Relaxed structures: Cu2CdSnSeTe3

In Cu2CdSnSeTe3, one Cu atom in 8 was replaced by Co, Hg or Pb. All runs used one cell of 32 atoms, in which the atoms and the lattice relaxed.

Co substituting for Cu in Cu2CdSnSeTe3 (Cm), 1 in 8, spin-polarized, relaxed in r2SCAN:
32
Lattice="8.6852 0.005 -0.0001 -4.2954 8.7274 6.0621 -4.3053 -8.7424 6.0764" pbc="T T T"
Te 4.41 0.043 1.201
Se -0.015 -0.001 1.269
Sn -2.047 -0.003 2.922
Cd 2.117 -0.007 2.893
Te -2.143 -6.56 4.697
Te 2.203 -6.533 4.7
Te -2.142 -2.169 4.69
Te 2.205 -2.192 4.688
Te -2.142 2.164 4.677
Te 2.219 2.186 4.675
Te -2.076 6.566 4.727
Te 2.159 6.552 4.727
Cu 0.039 2.224 6.027
Cu 4.382 6.657 6.037
Cu 4.374 -6.659 6.082
Cu 0.03 -6.395 6.063
Cu 0.032 -2.3 6.068
Cu 4.372 -2.074 6.076
Cu 4.379 2.066 6.07
Co 0.04 6.402 6.224
Te -4.232 -4.37 7.306
Te 0.098 -0.025 7.313
Te -4.228 4.361 7.28
Se 0.03 -4.351 7.375
Se -4.321 -0.005 7.351
Se 0.041 4.276 7.355
Sn -2.014 -4.355 9.022
Cd 2.173 -4.352 8.997
Sn -6.351 -0.017 9.01
Cd -2.196 -0.014 8.989
Sn -2.016 4.357 9.001
Cd 2.194 4.367 8.983

Co substituting for Cu in Cu2CdSnSeTe3 (Cm), 1 in 8, spin-polarized, relaxed in PBEsol:
32
Lattice="8.5971 0.0068 -0.0047 -4.2532 8.6299 6.0193 -4.2667 -8.6447 6.0309" pbc="T T T"
Te 4.336 0.015 1.146
Se 0.007 -0.005 1.232
Sn -2.027 -0.008 2.895
Cd 2.09 -0.018 2.869
Te -2.136 -6.465 4.668
Te 2.169 -6.473 4.687
Te -2.131 -2.167 4.671
Te 2.173 -2.154 4.668
Te -2.125 2.148 4.672
Te 2.193 2.139 4.65
Te -2.028 6.462 4.745
Te 2.103 6.51 4.74
Cu 4.322 -6.588 6.032
Cu 0.013 -6.329 6.022
Cu 0.022 -2.278 6.025
Cu 4.319 -2.05 6.03
Cu 4.326 2.036 6.026
Cu 0.039 2.226 5.994
Cu 4.336 6.579 5.999
Co 0.042 6.361 6.16
Te -4.206 -4.324 7.237
Te 0.074 -0.019 7.246
Te -4.2 4.305 7.21
Se 0.071 4.294 7.219
Se 0.053 -4.305 7.304
Se -4.261 -0.01 7.28
Cd 2.159 -4.312 8.934
Cd -2.18 -0.006 8.927
Sn -1.975 4.31 8.92
Cd 2.16 4.328 8.895
Sn -1.995 -4.296 8.962
Sn -6.287 -0.032 8.953

Hg substituting for Cu in Cu2CdSnSeTe3 (Cm), 1 in 8, relaxed in r2SCAN:
32
Lattice="8.8041 0.0006 -0.0228 -4.3745 8.7547 6.144 -4.3756 -8.7644 6.1571" pbc="T T T"
Se -0.004 0.018 1.314
Te 4.433 0.189 1.403
Sn -2.035 -0.006 3.032
Cd 2.075 0.003 3.009
Te -2.359 6.549 4.618
Te -2.189 -6.599 4.803
Te 2.217 -6.603 4.767
Te -2.191 -2.207 4.792
Te 2.217 -2.193 4.779
Te -2.188 2.208 4.775
Te 2.213 2.207 4.785
Cu 4.415 -6.679 6.136
Cu 0.023 -6.419 6.102
Cu 0.017 -2.304 6.121
Cu 4.42 -2.087 6.123
Cu 4.423 2.083 6.12
Cu 0.01 2.253 6.115
Hg 0.038 6.486 6.084
Cu -4.363 6.674 6.255
Te -4.33 -4.381 7.387
Se 0.027 -4.374 7.405
Se -4.376 -0.003 7.414
Te 0.079 -0.017 7.359
Te -4.327 4.361 7.426
Se 0.034 4.202 7.574
Cd 2.171 -4.472 9.005
Sn 2.351 0.047 9.046
Cd -2.231 0.069 9
Sn -2.04 -4.451 9.06
Cd 2.231 4.35 9.143
Sn -2.089 4.359 9.166
Te -1.953 -2.171 10.756

Hg substituting for Cu in Cu2CdSnSeTe3 (Cm), 1 in 8, relaxed in PBEsol:
32
Lattice="8.727 -0.0004 -0.0229 -4.3374 8.6699 6.0916 -4.3364 -8.6764 6.1016" pbc="T T T"
Se 0.014 0.02 1.282
Te 4.386 0.193 1.382
Sn -2.011 -0.006 3.008
Cd 2.06 0.002 2.981
Te -2.348 6.472 4.588
Te 2.194 -6.551 4.741
Te -2.175 -6.522 4.777
Te -2.178 -2.199 4.768
Te 2.191 -2.157 4.756
Te -2.175 2.2 4.75
Te 2.189 2.172 4.76
Cu 0.02 -6.353 6.048
Hg 0.035 6.425 6.033
Cu 4.371 -6.616 6.081
Cu 0.01 -2.283 6.071
Cu 4.375 -2.062 6.071
Cu 4.38 2.06 6.067
Cu 0.005 2.237 6.062
Cu -4.328 6.61 6.204
Te -4.302 -4.338 7.301
Se 0.044 -4.329 7.321
Se -4.319 0 7.329
Te 0.07 -0.015 7.276
Te -4.302 4.317 7.344
Se 0.052 4.159 7.492
Cd 2.156 -4.426 8.925
Cd -2.207 0.07 8.922
Sn -2.019 -4.408 8.978
Sn -6.391 0.048 8.99
Sn -2.069 4.32 9.086
Cd 2.214 4.308 9.062
Te -1.93 -2.136 10.671

Pb substituting for Cu in Cu2CdSnSeTe3 (Cm), 1 in 8, relaxed in r2SCAN:
32
Lattice="8.7639 0.0547 -0.0944 -4.3503 8.7761 6.1869 -4.4607 -8.9059 6.2957" pbc="T T T"
Se -0.091 0.012 1.323
Te 4.338 0.357 1.432
Cd 1.979 0.023 3.038
Sn -2.095 -0.002 3.095
Te 2.043 -6.719 4.837
Te -2.254 -2.255 4.819
Te 2.135 -2.229 4.77
Te -2.249 2.232 4.8
Te 2.129 2.298 4.751
Te -2.178 6.58 4.763
Te -2.318 -6.726 4.959
Cu 4.342 -2.093 6.124
Cu -0.054 2.148 6.099
Cu 4.33 2.134 6.099
Cu 4.241 -6.746 6.225
Cu -0.108 -6.451 6.202
Cu -0.044 -2.378 6.152
Cu -4.303 6.667 6.301
Pb 0.393 6.342 6.363
Te 0.089 -0.092 7.353
Se -4.421 -0.026 7.427
Te -4.412 -4.451 7.482
Se -0.021 -4.414 7.48
Te -4.447 4.349 7.508
Se -0.152 3.822 7.876
Cd -2.24 0.134 8.921
Sn -2.094 -4.516 9.111
Cd 2.103 -4.473 9.137
Sn -6.434 -0.065 9.227
Sn -2.26 4.266 9.313
Cd 2.124 4.274 9.265
Te -1.806 -2.151 10.595

Pb substituting for Cu in Cu2CdSnSeTe3 (Cm), 1 in 8, relaxed in PBEsol:
32
Lattice="8.689 0.0558 -0.0917 -4.3101 8.6792 6.1305 -4.4231 -8.8054 6.2328" pbc="T T T"
Se -0.072 0.016 1.286
Te 4.284 0.335 1.404
Cd 1.96 0.018 3.003
Sn -2.075 -0.004 3.066
Te 2.103 2.255 4.722
Te -2.147 6.502 4.737
Te 2.027 -6.66 4.807
Te -2.242 -2.239 4.806
Te 2.107 -2.18 4.755
Te -2.247 2.222 4.779
Te -2.303 -6.629 4.92
Cu -0.063 2.137 6.04
Cu 4.279 2.111 6.048
Cu -0.107 -6.394 6.143
Cu -0.049 -2.361 6.104
Cu 4.294 -2.068 6.076
Cu 4.203 -6.671 6.161
Cu -4.254 6.598 6.247
Pb 0.446 6.258 6.288
Te 0.08 -0.088 7.27
Te -4.387 -4.404 7.391
Se 0.004 -4.376 7.392
Se -4.388 -0.026 7.351
Te -4.43 4.305 7.413
Se -0.137 3.779 7.79
Cd -2.228 0.151 8.831
Sn -2.07 -4.471 9.021
Cd 2.091 -4.415 9.056
Sn -6.388 -0.059 9.151
Sn -2.251 4.23 9.228
Cd 2.105 4.251 9.168
Te -1.729 -2.102 10.474
